Relaxed structures: ThRhAl

In ThRhAl, one Rh atom in 9 (next to 6 Al and 3 Th) was replaced by Co or Pt. All runs used one cell of 27 atoms, in which the atoms and the lattice relaxed.

Co substituting for Rh (next to 6 Al and 3 Th) in ThRhAl (P31m), 1 in 9, relaxed in r2SCAN:
{"group": "R3m", "cell": {"a": 12.387, "c": 12.412}, "sites": [["Al", "9b", 0.0746, 0.1491, 0.3298], ["Al", "9b", 0.0747, 0.1494, 0.0029], ["Al", "9b", 0.0757, 0.1513, 0.6675], ["Co", "3a", 0, 0, 0.1667], ["Rh", "3a", 0, 0, 0.4991], ["Rh", "3a", 0, 0, 0.8344], ["Rh", "18c", 0.0001, 0.3338, 0.9998], ["Th", "9b", 0.1929, 0.3859, 0.5003], ["Th", "9b", 0.1937, 0.3875, 0.1661], ["Th", "9b", 0.1951, 0.3903, 0.8337]]}

Co substituting for Rh (next to 6 Al and 3 Th) in ThRhAl (P31m), 1 in 9, relaxed in PBEsol:
{"group": "R3m", "cell": {"a": 12.244, "c": 12.364}, "sites": [["Al", "9b", 0.0756, 0.1511, 0.3299], ["Al", "9b", 0.0757, 0.1514, 0.0028], ["Al", "9b", 0.0767, 0.1534, 0.6676], ["Co", "3a", 0, 0, 0.1666], ["Rh", "3a", 0, 0, 0.4993], ["Rh", "3a", 0, 0, 0.8343], ["Rh", "18c", 0.0002, 0.3338, 0.9999], ["Th", "9b", 0.1932, 0.3864, 0.5003], ["Th", "9b", 0.194, 0.388, 0.1661], ["Th", "9b", 0.1954, 0.3908, 0.8337]]}

Pt substituting for Rh (next to 6 Al and 3 Th) in ThRhAl (P31m), 1 in 9, relaxed in r2SCAN:
{"group": "R3m", "cell": {"a": 12.449, "c": 12.434}, "sites": [["Al", "9b", 0.0754, 0.1507, 0.6667], ["Al", "9b", 0.0761, 0.1522, 0.999], ["Al", "9b", 0.0762, 0.1524, 0.3346], ["Pt", "3a", 0, 0, 0.1665], ["Rh", "3a", 0, 0, 0.4994], ["Rh", "3a", 0, 0, 0.8341], ["Rh", "18c", 0.0001, 0.3342, 0.6664], ["Th", "9b", 0.1917, 0.3834, 0.8332], ["Th", "9b", 0.1928, 0.3857, 0.5002], ["Th", "9b", 0.1933, 0.3866, 0.1668]]}

Pt substituting for Rh (next to 6 Al and 3 Th) in ThRhAl (P31m), 1 in 9, relaxed in PBEsol:
{"group": "R3m", "cell": {"a": 12.308, "c": 12.385}, "sites": [["Al", "9b", 0.0763, 0.1527, 0.6666], ["Al", "9b", 0.0771, 0.1543, 0.999], ["Al", "9b", 0.0773, 0.1545, 0.3346], ["Pt", "3a", 0, 0, 0.1665], ["Rh", "3a", 0, 0, 0.4993], ["Rh", "3a", 0, 0, 0.8342], ["Rh", "18c", 0.0001, 0.3339, 0.6664], ["Th", "9b", 0.192, 0.384, 0.8332], ["Th", "9b", 0.1932, 0.3863, 0.5003], ["Th", "9b", 0.1935, 0.3871, 0.1668]]}
